Relaxed structures: PdF3

Films of PdF3 with (10-10) faces were cut to different thicknesses. Each has the bulk's composition, and bare surfaces. The in-plane lattice was held at the bulk's, and all atoms relaxed.

The (10-10) surface of PdF3 (P321), 6.3 Å film, relaxed in r2SCAN:
16
Lattice="5.4967 0 0 0 7.0331 0 0 0 18.637" pbc="T T F"
F 4.331 1.563 7.209
F 0.568 3.611 7.209
F 4.481 6.053 7.581
Pd 3.057 0.171 7.852
F 1.632 1.437 8.474
Pd 5.439 2.496 8.555
F 3.714 3.524 8.721
F 1.961 5.747 8.656
F 0.966 3.509 9.917
F 4.709 1.286 9.981
Pd 2.691 4.538 10.082
F 4.381 5.596 10.163
Pd 0.308 6.862 10.785
F 1.732 0.98 11.056
F 3.316 3.423 11.428
F 1.583 5.47 11.428

The (10-10) surface of PdF3 (P321), 6.3 Å film, relaxed in PBEsol:
16
Lattice="5.415 0 0 0 7.0577 0 0 0 18.637" pbc="T T F"
F 0.666 3.487 7.221
F 4.262 1.529 7.255
F 4.3 6.018 7.301
Pd 2.981 0.138 7.828
Pd 5.382 2.464 8.608
F 1.886 5.723 8.57
F 1.637 1.317 8.653
F 3.697 3.573 8.685
F 0.989 3.485 9.952
Pd 2.674 4.594 10.029
F 4.344 5.741 9.984
F 4.593 1.334 10.067
Pd 0.274 6.92 10.809
F 1.592 1.04 11.336
F 3.373 3.571 11.416
F 1.554 5.529 11.382

The (10-10) surface of PdF3 (P321), 10.9 Å film, relaxed in r2SCAN:
28
Lattice="5.4967 0 0 0 7.0331 0 0 0 23.3261" pbc="T T F"
F 4.495 1.438 7.272
F 0.627 3.546 7.286
F 4.633 5.9 7.716
Pd 3.223 0.047 7.925
F 1.826 1.37 8.483
F 2.059 5.61 8.542
Pd 0.079 2.37 8.613
F 3.933 3.385 8.995
F 4.961 1.068 9.994
F 1.018 3.337 10.02
Pd 2.582 4.571 10.124
F 3.997 5.829 10.555
F 1.238 5.807 11.055
Pd 5.275 0 11.663
F 3.232 3.517 11.663
F 1.238 1.226 12.272
F 3.997 1.204 12.771
Pd 2.582 2.462 13.202
F 1.018 3.696 13.306
F 4.961 5.965 13.332
F 3.933 3.648 14.332
Pd 0.079 4.663 14.713
F 2.059 1.423 14.785
F 1.826 5.663 14.843
Pd 3.223 6.986 15.402
F 4.633 1.133 15.61
F 0.627 3.487 16.04
F 4.495 5.595 16.055

The (10-10) surface of PdF3 (P321), 10.9 Å film, relaxed in PBEsol:
28
Lattice="5.415 0 0 0 7.0577 0 0 0 23.3261" pbc="T T F"
F 4.407 1.42 7.291
F 0.686 3.475 7.286
F 4.516 5.899 7.545
Pd 3.152 0.027 7.918
F 2.009 5.617 8.535
F 1.817 1.295 8.627
Pd 0.079 2.355 8.641
F 3.855 3.429 8.95
F 4.808 1.127 10.038
F 1.001 3.347 10.044
Pd 2.559 4.58 10.124
F 3.992 5.836 10.499
F 1.253 5.822 11.072
Pd 5.196 0 11.663
F 3.229 3.529 11.663
F 1.253 1.235 12.255
F 3.992 1.221 12.827
Pd 2.559 2.478 13.202
F 1.001 3.711 13.282
F 4.808 5.931 13.288
F 3.855 3.629 14.376
Pd 0.079 4.702 14.685
F 1.817 5.763 14.699
F 2.009 1.441 14.792
Pd 3.152 7.031 15.408
F 4.516 1.159 15.781
F 0.686 3.583 16.041
F 4.407 5.637 16.035

The (10-10) surface of PdF3 (P321), 15.6 Å film, relaxed in r2SCAN:
40
Lattice="5.4967 0 0 0 7.0331 0 0 0 28.0153" pbc="T T F"
F 4.512 1.462 7.248
F 0.684 3.537 7.26
F 4.706 5.94 7.708
Pd 3.263 0.051 7.891
F 1.833 1.328 8.487
F 2.131 5.586 8.491
Pd 0.113 2.373 8.592
F 3.955 3.402 8.965
F 4.976 1.112 9.986
F 1.067 3.329 9.992
Pd 2.639 4.565 10.094
F 4.054 5.832 10.534
F 1.32 5.785 11.017
Pd 5.355 7.008 11.63
F 3.195 3.564 11.691
F 1.39 1.2 12.213
F 4.157 1.232 12.701
Pd 2.647 2.367 13.218
F 5.08 5.799 13.206
F 1.086 3.531 13.611
F 3.834 3.502 14.404
F 2.332 1.234 14.81
Pd 5.395 4.667 14.798
F 1.409 5.801 15.315
F 4.138 5.833 15.803
F 0.447 3.469 16.324
Pd 2.607 0.025 16.385
F 4.068 1.248 16.998
F 1.306 1.201 17.482
Pd 5.388 2.468 17.922
F 3.816 3.705 18.023
F 2.228 5.921 18.029
F 1.207 3.631 19.05
Pd 2.861 4.66 19.423
F 4.879 1.448 19.524
F 4.581 5.705 19.528
Pd 0.514 6.982 20.125
F 1.957 1.094 20.307
F 3.433 3.496 20.756
F 1.764 5.571 20.768

The (10-10) surface of PdF3 (P321), 15.6 Å film, relaxed in PBEsol:
40
Lattice="5.415 0 0 0 7.0577 0 0 0 28.0153" pbc="T T F"
F 4.43 1.414 7.293
F 0.734 3.445 7.28
F 4.579 5.9 7.563
Pd 3.191 0.006 7.914
F 2.066 5.578 8.516
F 1.832 1.246 8.631
Pd 0.115 2.336 8.642
F 3.885 3.418 8.947
F 1.052 3.316 10.038
F 4.838 1.14 10.051
Pd 2.611 4.558 10.119
F 4.028 5.838 10.506
F 1.315 5.778 11.07
F 3.213 3.56 11.706
Pd 5.274 7.026 11.661
F 1.418 1.19 12.189
F 4.151 1.251 12.785
Pd 2.615 2.382 13.229
F 4.935 5.787 13.202
F 1.02 3.528 13.542
F 3.728 3.53 14.473
F 2.228 1.271 14.814
Pd 5.322 4.676 14.787
F 1.443 5.806 15.23
F 4.125 5.867 15.827
F 0.505 3.498 16.309
Pd 2.566 0.032 16.354
F 4.022 1.28 16.946
F 1.321 1.22 17.509
Pd 5.318 2.5 17.896
F 3.76 3.742 17.977
F 2.13 5.918 17.965
F 1.178 3.64 19.069
Pd 2.822 4.721 19.373
F 4.539 5.812 19.385
F 4.773 1.479 19.499
Pd 0.483 7.051 20.102
F 1.871 1.157 20.452
F 3.441 3.613 20.736
F 1.722 5.644 20.723
